Relaxed structures: HfZr2TiO8

In HfZr2TiO8, every Ti atom was replaced by Si, V, Nb or Sn. Each began in the structure of HfZr2TiO8, and the atoms and the lattice relaxed within its symmetry.

HfZr2NbO8 (I-42m), relaxed in PBEsol (VASP):
{"group": "I-42m", "cell": {"a": 5.048, "c": 10.258}, "sites": [["Hf", "2b", 0, 0, 0.5], ["Nb", "2a", 0, 0, 0], ["O", "8i", 0.2307, 0.2307, 0.352], ["O", "8i", 0.239, 0.239, 0.0985], ["Zr", "4d", 0, 0.5, 0.25]]}

HfZr2SnO8 (I-42m), unstable to distortion according to a learned potential, relaxed in PBEsol (VASP):
{"group": "I-42m", "cell": {"a": 5.071, "c": 10.428}, "sites": [["Hf", "2b", 0, 0, 0.5], ["O", "8i", 0.2184, 0.2184, 0.3466], ["O", "8i", 0.2378, 0.2378, 0.0976], ["Sn", "2a", 0, 0, 0], ["Zr", "4d", 0, 0.5, 0.25]]}

HfZr2SiO8 (I-42m), held on the lattice of HfZr2TiO8, relaxed in PBEsol (VASP):
{"group": "I-42m", "cell": {"a": 5.014, "c": 10.339}, "sites": [["Hf", "2b", 0, 0, 0.5], ["O", "8i", 0.1884, 0.1884, 0.3398], ["O", "8i", 0.203, 0.203, 0.0843], ["Si", "2a", 0, 0, 0], ["Zr", "4d", 0, 0.5, 0.25]]}
